Relaxed structures: WCr

The outermost plane of W on both faces of a (001) film of WCr was replaced by V, Mo or Ta. The film has 8 atoms in its cell. They relaxed, at the in-plane lattice that an earlier step gave it.

A (001) film of WCr, about 12 Å thick, relaxed in PBEsol:
8
Lattice="3.0048 0 0 0 3.0048 0 0 0 23.3352" pbc="T T F"
W 1.502 0 6.636
Cr 0 1.502 7.945
Cr 1.502 0 9.396
W 0 1.502 10.826
W 1.502 0 12.509
Cr 0 1.502 13.94
Cr 1.502 0 15.39
W 0 1.502 16.699

A (001) film of WCr, about 12 Å thick, relaxed in r2SCAN:
8
Lattice="3.0048 0 0 0 3.0048 0 0 0 23.3352" pbc="T T F"
W 1.502 0 6.588
Cr 0 1.502 7.915
Cr 1.502 0 9.378
W 0 1.502 10.816
W 1.502 0 12.519
Cr 0 1.502 13.958
Cr 1.502 0 15.42
W 0 1.502 16.747

A (001) film of WCr, about 12 Å thick, with V for the outermost W, spin-polarized, relaxed in PBEsol (doubtful):
8
Lattice="3.0048 0 0 0 3.0048 0 0 0 23.063" pbc="T T F"
V 1.502 0 6.561
Cr 0 1.502 7.816
Cr 1.502 0 9.245
W 0 1.502 10.702
W 1.502 0 12.361
Cr 0 1.502 13.818
Cr 1.502 0 15.247
V 0 1.502 16.502

A (001) film of WCr, about 12 Å thick, with V for the outermost W, spin-polarized, relaxed in r2SCAN (doubtful):
8
Lattice="3.0048 0 0 0 3.0048 0 0 0 23.063" pbc="T T F"
V 1.502 0 6.263
Cr 0 1.502 7.697
Cr 1.502 0 9.172
W 0 1.502 10.701
W 1.502 0 12.362
Cr 0 1.502 13.891
Cr 1.502 0 15.366
V 0 1.502 16.8

A (001) film of WCr, about 12 Å thick, with Mo for the outermost W, relaxed in PBEsol:
8
Lattice="3.0048 0 0 0 3.0048 0 0 0 23.063" pbc="T T F"
Mo 1.502 0 6.502
Cr 0 1.502 7.808
Cr 1.502 0 9.26
W 0 1.502 10.686
W 1.502 0 12.377
Cr 0 1.502 13.803
Cr 1.502 0 15.255
Mo 0 1.502 16.561

A (001) film of WCr, about 12 Å thick, with Mo for the outermost W, relaxed in r2SCAN:
8
Lattice="3.0048 0 0 0 3.0048 0 0 0 23.063" pbc="T T F"
Mo 1.502 0 6.449
Cr 0 1.502 7.779
Cr 1.502 0 9.243
W 0 1.502 10.678
W 1.502 0 12.385
Cr 0 1.502 13.82
Cr 1.502 0 15.284
Mo 0 1.502 16.614

A (001) film of WCr, about 12 Å thick, with Ta for the outermost W, relaxed in PBEsol:
8
Lattice="3.0048 0 0 0 3.0048 0 0 0 23.063" pbc="T T F"
Ta 1.502 0 6.364
Cr 0 1.502 7.839
Cr 1.502 0 9.215
W 0 1.502 10.717
W 1.502 0 12.346
Cr 0 1.502 13.848
Cr 1.502 0 15.224
Ta 0 1.502 16.699

A (001) film of WCr, about 12 Å thick, with Ta for the outermost W, relaxed in r2SCAN:
8
Lattice="3.0048 0 0 0 3.0048 0 0 0 23.063" pbc="T T F"
Ta 1.502 0 6.319
Cr 0 1.502 7.812
Cr 1.502 0 9.193
W 0 1.502 10.71
W 1.502 0 12.353
Cr 0 1.502 13.87
Cr 1.502 0 15.251
Ta 0 1.502 16.744
